Relaxed structures: Mg3Cd4SeTe6

Biaxial strain was applied to Mg3Cd4SeTe6 in the (001) plane. Positive strain is tensile. Indices refer to the conventional cell of the ordered crystal (Cm). The atoms and the rest of the lattice relaxed, so that the only stress is the imposed one.

Mg3Cd4SeTe6 (Cm), -2% biaxial strain in the (001) plane, relaxed in PBEsol (GPAW):
{"group": "Cm", "cell": {"a": 14.686, "b": 4.439, "c": 13.877, "beta": 96.41}, "sites": [["Cd", "2a", 0.0757, 0.5, 0.2868], ["Cd", "2a", 0.1451, 0, 0.5776], ["Cd", "2a", 0.2876, 0, 0.1315], ["Cd", "2a", 0.491, 0.5, 0.0004], ["Mg", "2a", 0.2194, 0.5, 0.8698], ["Mg", "2a", 0.3599, 0.5, 0.4236], ["Mg", "2a", 0.429, 0, 0.7149], ["Se", "2a", 0.3185, 0.5, 0.0347], ["Te", "2a", 0.0342, 0.5, 0.8935], ["Te", "2a", 0.1069, 0, 0.1741], ["Te", "2a", 0.181, 0.5, 0.4664], ["Te", "2a", 0.2502, 0, 0.7583], ["Te", "2a", 0.3908, 0, 0.3135], ["Te", "2a", 0.4606, 0.5, 0.6049]]}

Mg3Cd4SeTe6 (Cm), -1% biaxial strain in the (001) plane, relaxed in PBEsol (GPAW):
{"group": "Cm", "cell": {"a": 14.835, "b": 4.485, "c": 13.707, "beta": 96.08}, "sites": [["Cd", "2a", 0.0753, 0.5, 0.2862], ["Cd", "2a", 0.1447, 0, 0.5774], ["Cd", "2a", 0.2875, 0, 0.1314], ["Cd", "2a", 0.4905, 0.5, 0], ["Mg", "2a", 0.2187, 0.5, 0.8699], ["Mg", "2a", 0.3593, 0.5, 0.4234], ["Mg", "2a", 0.4282, 0, 0.7145], ["Se", "2a", 0.3191, 0.5, 0.035], ["Te", "2a", 0.0343, 0.5, 0.8936], ["Te", "2a", 0.1075, 0, 0.174], ["Te", "2a", 0.1813, 0.5, 0.4666], ["Te", "2a", 0.2505, 0, 0.7589], ["Te", "2a", 0.3918, 0, 0.3139], ["Te", "2a", 0.4614, 0.5, 0.6052]]}

Mg3Cd4SeTe6 (Cm), +1% biaxial strain in the (001) plane, relaxed in PBEsol (GPAW):
{"group": "Cm", "cell": {"a": 15.135, "b": 4.575, "c": 13.36, "beta": 95.26}, "sites": [["Cd", "2a", 0.0748, 0.5, 0.2849], ["Cd", "2a", 0.1438, 0, 0.577], ["Cd", "2a", 0.2872, 0, 0.1312], ["Cd", "2a", 0.4895, 0.5, 0.9992], ["Mg", "2a", 0.2175, 0.5, 0.8703], ["Mg", "2a", 0.3584, 0.5, 0.423], ["Mg", "2a", 0.4269, 0, 0.7139], ["Se", "2a", 0.3201, 0.5, 0.0356], ["Te", "2a", 0.0346, 0.5, 0.8939], ["Te", "2a", 0.1086, 0, 0.1737], ["Te", "2a", 0.1817, 0.5, 0.467], ["Te", "2a", 0.2509, 0, 0.7601], ["Te", "2a", 0.3934, 0, 0.3146], ["Te", "2a", 0.4626, 0.5, 0.6058]]}

Mg3Cd4SeTe6 (Cm), +2% biaxial strain in the (001) plane, relaxed in PBEsol (GPAW):
{"group": "Cm", "cell": {"a": 15.285, "b": 4.62, "c": 13.183, "beta": 94.78}, "sites": [["Cd", "2a", 0.0745, 0.5, 0.2844], ["Cd", "2a", 0.1434, 0, 0.5769], ["Cd", "2a", 0.2871, 0, 0.1311], ["Cd", "2a", 0.4891, 0.5, 0.9988], ["Mg", "2a", 0.217, 0.5, 0.8704], ["Mg", "2a", 0.358, 0.5, 0.4228], ["Mg", "2a", 0.4264, 0, 0.7136], ["Se", "2a", 0.3205, 0.5, 0.0358], ["Te", "2a", 0.0347, 0.5, 0.894], ["Te", "2a", 0.109, 0, 0.1735], ["Te", "2a", 0.1819, 0.5, 0.4671], ["Te", "2a", 0.251, 0, 0.7606], ["Te", "2a", 0.3942, 0, 0.3149], ["Te", "2a", 0.4632, 0.5, 0.606]]}

Mg3Cd4SeTe6 (Cm), +2% biaxial strain in the (001) plane, other dimensions held, relaxed in PBEsol (GPAW):
{"group": "Cm", "cell": {"a": 15.285, "b": 4.62, "c": 13.537, "beta": 95.81}, "sites": [["Cd", "2a", 0.0745, 0.5, 0.2844], ["Cd", "2a", 0.1437, 0, 0.5762], ["Cd", "2a", 0.2871, 0, 0.1313], ["Cd", "2a", 0.4894, 0.5, 0.9994], ["Mg", "2a", 0.2175, 0.5, 0.8697], ["Mg", "2a", 0.3582, 0.5, 0.4231], ["Mg", "2a", 0.4271, 0, 0.7141], ["Se", "2a", 0.3201, 0.5, 0.0356], ["Te", "2a", 0.0345, 0.5, 0.8949], ["Te", "2a", 0.1087, 0, 0.1741], ["Te", "2a", 0.1815, 0.5, 0.4668], ["Te", "2a", 0.251, 0, 0.7595], ["Te", "2a", 0.3937, 0, 0.3148], ["Te", "2a", 0.4631, 0.5, 0.6061]]}
